Relaxed structures: Ru9Zn7Sb8

In Ru9Zn7Sb8, one Zn atom in 7 (8-fold site) was replaced by Mg or In. All runs used one cell of 24 atoms, in which the atoms and the lattice relaxed.

Ru9Zn7Sb8 (Fm-3m), relaxed in r2SCAN+SOC:
{"group": "Fm-3m", "cell": {"a": 11.904}, "sites": [["Ru", "4a", 0, 0, 0], ["Ru", "32f", 0.1234, 0.1234, 0.3766], ["Sb", "8c", 0.25, 0.25, 0.25], ["Sb", "24e", 0, 0, 0.2263], ["Zn", "4b", 0, 0, 0.5], ["Zn", "24d", 0, 0.25, 0.25]]}

Mg substituting for Zn (8-fold site) in Ru9Zn7Sb8 (Fm-3m), 1 in 7, relaxed in r2SCAN:
{"group": "Fm-3m", "cell": {"a": 11.937}, "sites": [["Mg", "4b", 0, 0, 0.5], ["Ru", "4a", 0, 0, 0], ["Ru", "32f", 0.1247, 0.1247, 0.3753], ["Sb", "8c", 0.25, 0.25, 0.25], ["Sb", "24e", 0, 0, 0.2273], ["Zn", "24d", 0, 0.25, 0.25]]}

Mg substituting for Zn (8-fold site) in Ru9Zn7Sb8 (Fm-3m), 1 in 7, relaxed in PBEsol:
{"group": "Fm-3m", "cell": {"a": 11.875}, "sites": [["Mg", "4b", 0, 0, 0.5], ["Ru", "4a", 0, 0, 0], ["Ru", "32f", 0.1246, 0.1246, 0.3754], ["Sb", "8c", 0.25, 0.25, 0.25], ["Sb", "24e", 0, 0, 0.2263], ["Zn", "24d", 0, 0.25, 0.25]]}

Mg substituting for Zn (8-fold site) in Ru9Zn7Sb8 (Fm-3m), 1 in 7, relaxed in r2SCAN+SOC:
{"group": "Fm-3m", "cell": {"a": 11.938}, "sites": [["Mg", "4b", 0, 0, 0.5], ["Ru", "4a", 0, 0, 0], ["Ru", "32f", 0.1247, 0.1247, 0.3753], ["Sb", "8c", 0.25, 0.25, 0.25], ["Sb", "24e", 0, 0, 0.2273], ["Zn", "24d", 0, 0.25, 0.25]]}

Mg substituting for Zn (8-fold site) in Ru9Zn7Sb8 (Fm-3m), 1 in 7, relaxed in HSE06:
{"group": "Fm-3m", "cell": {"a": 11.895}, "sites": [["Mg", "4b", 0, 0, 0.5], ["Ru", "4a", 0, 0, 0], ["Ru", "32f", 0.1245, 0.1245, 0.3755], ["Sb", "8c", 0.25, 0.25, 0.25], ["Sb", "24e", 0, 0, 0.2273], ["Zn", "24d", 0, 0.25, 0.25]]}

Mg substituting for Zn (8-fold site) in Ru9Zn7Sb8 (Fm-3m), 1 in 7, relaxed in HISS:
{"group": "Fm-3m", "cell": {"a": 11.848}, "sites": [["Mg", "4b", 0, 0, 0.5], ["Ru", "4a", 0, 0, 0], ["Ru", "32f", 0.1244, 0.1244, 0.3756], ["Sb", "8c", 0.25, 0.25, 0.25], ["Sb", "24e", 0, 0, 0.2278], ["Zn", "24d", 0, 0.25, 0.25]]}

In substituting for Zn (8-fold site) in Ru9Zn7Sb8 (Fm-3m), 1 in 7, relaxed in r2SCAN:
{"group": "Fm-3m", "cell": {"a": 11.996}, "sites": [["In", "4b", 0, 0, 0.5], ["Ru", "4a", 0, 0, 0], ["Ru", "32f", 0.1257, 0.1257, 0.3743], ["Sb", "8c", 0.25, 0.25, 0.25], ["Sb", "24e", 0, 0, 0.2258], ["Zn", "24d", 0, 0.25, 0.25]]}

In substituting for Zn (8-fold site) in Ru9Zn7Sb8 (Fm-3m), 1 in 7, relaxed in PBEsol:
{"group": "Fm-3m", "cell": {"a": 11.933}, "sites": [["In", "4b", 0, 0, 0.5], ["Ru", "4a", 0, 0, 0], ["Ru", "32f", 0.1256, 0.1256, 0.3744], ["Sb", "8c", 0.25, 0.25, 0.25], ["Sb", "24e", 0, 0, 0.2249], ["Zn", "24d", 0, 0.25, 0.25]]}

In substituting for Zn (8-fold site) in Ru9Zn7Sb8 (Fm-3m), 1 in 7, relaxed in r2SCAN+SOC:
{"group": "Fm-3m", "cell": {"a": 11.995}, "sites": [["In", "4b", 0, 0, 0.5], ["Ru", "4a", 0, 0, 0], ["Ru", "32f", 0.1257, 0.1257, 0.3743], ["Sb", "8c", 0.25, 0.25, 0.25], ["Sb", "24e", 0, 0, 0.2258], ["Zn", "24d", 0, 0.25, 0.25]]}

In substituting for Zn (8-fold site) in Ru9Zn7Sb8 (Fm-3m), 1 in 7, relaxed in HSE06:
{"group": "Fm-3m", "cell": {"a": 11.954}, "sites": [["In", "4b", 0, 0, 0.5], ["Ru", "4a", 0, 0, 0], ["Ru", "32f", 0.1254, 0.1254, 0.3746], ["Sb", "8c", 0.25, 0.25, 0.25], ["Sb", "24e", 0, 0, 0.2259], ["Zn", "24d", 0, 0.25, 0.25]]}

In substituting for Zn (8-fold site) in Ru9Zn7Sb8 (Fm-3m), 1 in 7, relaxed in HISS:
{"group": "Fm-3m", "cell": {"a": 11.905}, "sites": [["In", "4b", 0, 0, 0.5], ["Ru", "4a", 0, 0, 0], ["Ru", "32f", 0.1252, 0.1252, 0.3748], ["Sb", "8c", 0.25, 0.25, 0.25], ["Sb", "24e", 0, 0, 0.2266], ["Zn", "24d", 0, 0.25, 0.25]]}
